Relaxed structures: Ga6As5Sb

In Ga6As5Sb, every Ga atom was replaced by Al or In. Each began in the structure of Ga6As5Sb, and the atoms and the lattice relaxed within its symmetry.

Ga6As5Sb (P3m1), relaxed in r2SCAN:
{"group": "P3m1", "cell": {"a": 4.049, "c": 20.064}, "sites": [["As", "1b", "1/3", "2/3", 0.1214], ["As", "1b", "1/3", "2/3", 0.7944], ["As", "1c", "2/3", "1/3", 0.2849], ["As", "1c", "2/3", "1/3", 0.6311], ["As", "1c", "2/3", "1/3", 0.9579], ["Ga", "1b", "1/3", "2/3", 0.3253], ["Ga", "1b", "1/3", "2/3", 0.6714], ["Ga", "1b", "1/3", "2/3", 0.9984], ["Ga", "1c", "2/3", "1/3", 0.1619], ["Ga", "1c", "2/3", "1/3", 0.5089], ["Ga", "1c", "2/3", "1/3", 0.835], ["Sb", "1b", "1/3", "2/3", 0.4574]]}

Al6As5Sb (P3m1), relaxed in PBEsol (doubtful: two programs disagree under PBEsol):
{"group": "P3m1", "cell": {"a": 4.058, "c": 20.054}, "sites": [["Al", "1b", "1/3", "2/3", 0.324], ["Al", "1b", "1/3", "2/3", 0.6721], ["Al", "1b", "1/3", "2/3", 0.9982], ["Al", "1c", "2/3", "1/3", 0.1612], ["Al", "1c", "2/3", "1/3", 0.5096], ["Al", "1c", "2/3", "1/3", 0.8352], ["As", "1b", "1/3", "2/3", 0.1213], ["As", "1b", "1/3", "2/3", 0.7952], ["As", "1c", "2/3", "1/3", 0.2844], ["As", "1c", "2/3", "1/3", 0.6323], ["As", "1c", "2/3", "1/3", 0.9582], ["Sb", "1b", "1/3", "2/3", 0.4563]]}

Al6As5Sb (P3m1), held on the lattice of Ga6As5Sb, relaxed in r2SCAN:
{"group": "P3m1", "cell": {"a": 4.049, "c": 20.063}, "sites": [["Al", "1b", "1/3", "2/3", 0.3241], ["Al", "1b", "1/3", "2/3", 0.6722], ["Al", "1b", "1/3", "2/3", 0.9983], ["Al", "1c", "2/3", "1/3", 0.1613], ["Al", "1c", "2/3", "1/3", 0.5097], ["Al", "1c", "2/3", "1/3", 0.8353], ["As", "1b", "1/3", "2/3", 0.1212], ["As", "1b", "1/3", "2/3", 0.7951], ["As", "1c", "2/3", "1/3", 0.2843], ["As", "1c", "2/3", "1/3", 0.6322], ["As", "1c", "2/3", "1/3", 0.9581], ["Sb", "1b", "1/3", "2/3", 0.4564]]}

Al6As5Sb (P3m1), held on the lattice of Ga6As5Sb, relaxed in PBEsol:
{"group": "P3m1", "cell": {"a": 4.044, "c": 20.025}, "sites": [["Al", "1b", "1/3", "2/3", 0.324], ["Al", "1b", "1/3", "2/3", 0.6721], ["Al", "1b", "1/3", "2/3", 0.9982], ["Al", "1c", "2/3", "1/3", 0.1613], ["Al", "1c", "2/3", "1/3", 0.5097], ["Al", "1c", "2/3", "1/3", 0.8352], ["As", "1b", "1/3", "2/3", 0.1212], ["As", "1b", "1/3", "2/3", 0.7952], ["As", "1c", "2/3", "1/3", 0.2843], ["As", "1c", "2/3", "1/3", 0.6323], ["As", "1c", "2/3", "1/3", 0.9582], ["Sb", "1b", "1/3", "2/3", 0.4562]]}
